Crystal record: TiMo7 (Cmmm)

The starting structure is that of Mo (Im-3m), with 1/8 of the Mo replaced by Ti in one ordered arrangement.

We optimised the atoms and lattice with plane-wave r2SCAN in VASP, keeping the symmetry. We then ran LDA (VASP) on the result. For comparison we relaxed it with the machine-learned potential PET-OMAD-S.

Computing times, on virtual CPUs of a shared Intel Xeon server
Method | k-points | One run
r2SCAN (VASP) | 7×7×8 | not given
r2SCAN (GPAW) | 7×7×8 | 4.4 min on 8 CPUs
LDA (VASP) | 7×7×8 | not given
PET-OMAD-S | n/a | under 1 s on 1 CPU
One run is the wall time to compute the 8-atom cell from scratch, at fixed geometry with those k-points, plus any analysis of its bands, orbitals and charges, which differs between methods.

The density of states is a broadened average over interpolated bands, and can be 20% or more from the value at the Fermi level itself.

Formation energy (eV/atom): r2SCAN gives −0.091, PET-OMAD-S gives −0.083
Bulk modulus (GPa): PET-OMAD-S gives 238
Density of states within 0.4 eV of E_F (states/eV per atom): r2SCAN gives 0.51, LDA gives 0.56

At 0 K, PET-OMAD-S finds no imaginary vibration in a supercell of 64 atoms.

{"space_group": "Cmmm (No. 65)", "abc_angstrom": [6.308, 8.895, 4.46], "angles": [90, 90, 90], "sites": [["Ti", "2a", 0, 0, 0], ["Mo", "4h", 0.251, 0, 0.5], ["Mo", "2b", 0, 0.5, 0], ["Mo", "4e", 0.25, 0.25, 0], ["Mo", "4j", 0, 0.2475, 0.5]]}